Trigonal SrGeSb from first principles

This crystal was modelled from SrSiAs (R3; itself made from BaSi2 by substitution) by replacing As by Sb, then replacing Si by Ge.

PBEsol: plane-wave DFT, gave the structure
PET-OMAD-S: machine-learned potential, relaxed for itself

Computing times, on virtual CPUs of a shared Intel Xeon (Granite Rapids) server
Method | k-points | One run
PBEsol | 5×5×5 | 70 s on 1 CPU
HSE06 | 3×3×3 | 5.7 min on 2 CPUs
PET-OMAD-S | n/a | under 1 s on 1 CPU
One run is the wall time to compute the 12-atom cell from scratch, at fixed geometry with those k-points, plus any analysis of its bands, orbitals and charges, which differs between methods.

A machine-learned potential finds that this structure, once disturbed, distorts and gains at least 37 meV per atom. The density of states is a broadened average over interpolated bands, and can be 20% or more from the value at the Fermi level itself.

Property | PBEsol | PET-OMAD-S
Formation energy (eV/atom) | −0.447 | −0.460
Volume per atom (Å³) | 30.12 | 30.17
Density of states within 0.4 eV of E_F (states/eV per atom) | 0.44 | n/a

It has no band gap in PBEsol, and the states at the Fermi level are mainly Sb p and Ge p.

At 0 K, PET-OMAD-S finds it unstable, with imaginary vibration at the zone centre (down to 44i cm⁻¹).

Trigonal, R3 (No. 146, hexagonal axes), with a = 10.416 Å, c = 11.541 Å
Ge 3a (0, 0, 0.4388), 9b (0.1990, 0.3966, 0.0530)
Sb 3a (0, 0, 0.8475), 9b (0.3463, 0.0655, 0.1823)
Sr 9b (0.0806, 0.6237, 0.2873), 3a (0, 0, 0.1460)